Relaxed structures: NaLi2BiBr6

One point defect at a time was put into NaLi2BiBr6: Na vacancy; Br vacancy (site 2 of 2). The perfect cell has 40 atoms. Its lattice was held, and the atoms relaxed.

A neutral Na vacancy in NaLi2BiBr6 (R3), 40-atom cell, relaxed in r2SCAN:
{"group": "R3", "cell": {"a": 14.206, "c": 19.39}, "sites": [["Bi", "3a", 0, 0, 0.4891], ["Bi", "9b", 0.1662, 0.3353, 0.8201], ["Br", "9b", 0.001, 0.8443, 0.8965], ["Br", "9b", 0.0147, 0.3451, 0.2262], ["Br", "9b", 0.0171, 0.8446, 0.2264], ["Br", "9b", 0.0201, 0.6707, 0.7285], ["Br", "9b", 0.0209, 0.1691, 0.7308], ["Br", "9b", 0.1537, 0.4801, 0.7274], ["Br", "9b", 0.1557, 0.6693, 0.2275], ["Br", "9b", 0.1631, 0.0186, 0.3946], ["Li", "3a", 0, 0, 0.2919], ["Li", "3a", 0, 0, 0.8166], ["Li", "9b", 0.0041, 0.4996, 0.8011], ["Li", "9b", 0.1724, 0.8243, 0.6278], ["Na", "9b", 0.1656, 0.3346, 0.3313]]}

A neutral Na vacancy in NaLi2BiBr6 (R3), 40-atom cell, relaxed in PBEsol:
{"group": "R3", "cell": {"a": 14.081, "c": 19.108}, "sites": [["Bi", "3a", 0, 0, 0.4893], ["Bi", "9b", 0.1671, 0.3355, 0.8212], ["Br", "9b", 0.0161, 0.347, 0.2255], ["Br", "9b", 0.0188, 0.8459, 0.2265], ["Br", "9b", 0.0228, 0.669, 0.7271], ["Br", "9b", 0.0259, 0.1694, 0.728], ["Br", "9b", 0.1519, 0.4792, 0.7269], ["Br", "9b", 0.1543, 0.67, 0.226], ["Br", "9b", 0.1573, 0.1539, 0.895], ["Br", "9b", 0.1638, 0.022, 0.3928], ["Li", "3a", 0, 0, 0.2952], ["Li", "3a", 0, 0, 0.815], ["Li", "9b", 0.004, 0.4989, 0.803], ["Li", "9b", 0.1714, 0.8258, 0.6313], ["Na", "9b", 0.1659, 0.3353, 0.3343]]}

A neutral Br vacancy (site 2 of 2) in NaLi2BiBr6 (R3), 40-atom cell, spin-polarized, relaxed in r2SCAN:
39
Lattice="-7.1028 -4.1008 6.4633 -7.1028 4.1008 -6.4633 0 -8.2017 -6.4633" pbc="T T T"
Br -8.078 -6.115 -8.511
Br -4.801 -4.007 -8.423
Br -8.379 -2.032 -8.397
Li -7.19 -3.945 -7.301
Na -0.025 -8.21 -6.443
Na -10.622 -2.088 -6.353
Br -12.935 -5.857 -5.272
Br -9.221 -4.423 -5.317
Br -6.134 -2.265 -5.275
Br -9.377 0.347 -5.312
Br -5.774 1.768 -5.279
Br -9.808 -8.237 -5.246
Br -2.675 -8.134 -5.194
Br -2.224 -4.316 -5.212
Li -10.638 -6.137 -3.78
Li -7.138 -0.182 -3.798
Li -3.275 -6.135 -3.525
Bi -6.974 -4.38 -3.522
Br -8.445 -1.735 -2.152
Br -4.774 -7.973 -2.067
Br -8.462 -6.394 -2.055
Br -11.637 -4.151 -2.093
Br -1.227 -1.833 -2.052
Br -8.164 -10.34 -2.032
Br -4.502 -4.246 -2.016
Br -4.893 -0.151 -2.037
Br -12.034 -0.049 -2.045
Li -10.61 -1.966 -0.893
Li -7.123 -8.271 -0.817
Li -3.582 -2.117 -0.814
Na -7.247 -0.116 -0.183
Na -10.631 -6.133 -0.038
Br -6.215 -6.129 1.181
Br -9.353 -3.815 1.177
Br -5.738 -2.198 1.213
Li -7.123 -4.011 2.71
Bi -7.069 -8.11 2.986
Bi -10.705 -2.083 2.983
Bi -3.529 -2.014 3.023

A neutral Br vacancy (site 2 of 2) in NaLi2BiBr6 (R3), 40-atom cell, spin-polarized, relaxed in PBEsol:
39
Lattice="-7.0404 -4.0648 6.3693 -7.0404 4.0648 -6.3693 0 -8.1296 -6.3693" pbc="T T T"
Na -7.068 -4.082 -12.679
Br -7.962 -6.062 -8.433
Br -4.765 -3.943 -8.316
Br -8.322 -2.043 -8.29
Li -7.13 -3.918 -7.129
Na -10.524 -2.075 -6.192
Br -9.114 -4.437 -5.272
Br -9.258 0.377 -5.265
Br -9.764 -8.149 -5.202
Br -2.707 -8.065 -5.162
Br -12.796 -5.783 -5.218
Br -2.196 -4.326 -5.165
Br -6.116 -2.232 -5.214
Br -5.692 1.71 -5.246
Li -10.556 -6.095 -3.692
Li -7.062 -0.128 -3.733
Li -3.3 -6.087 -3.476
Bi -6.92 -4.317 -3.434
Br -8.387 -1.712 -2.159
Br -11.506 -4.107 -2.088
Br -1.236 -1.79 -2.052
Br -8.062 -10.239 -2.017
Br -4.742 -7.888 -2.045
Br -8.4 -6.36 -2.044
Br -4.445 -4.199 -1.985
Br -4.857 -0.17 -2.035
Br -11.934 -0.085 -2.039
Li -10.507 -1.959 -0.8
Li -7.062 -8.175 -0.722
Li -3.547 -2.07 -0.725
Na -7.183 -0.117 -0.157
Na -10.528 -6.065 0.01
Br -6.215 -6.085 1.119
Br -9.228 -3.727 1.116
Br -5.671 -2.226 1.167
Li -7.053 -3.994 2.68
Bi -7.015 -8.052 2.963
Bi -10.597 -2.056 2.956
Bi -3.499 -2.001 2.995
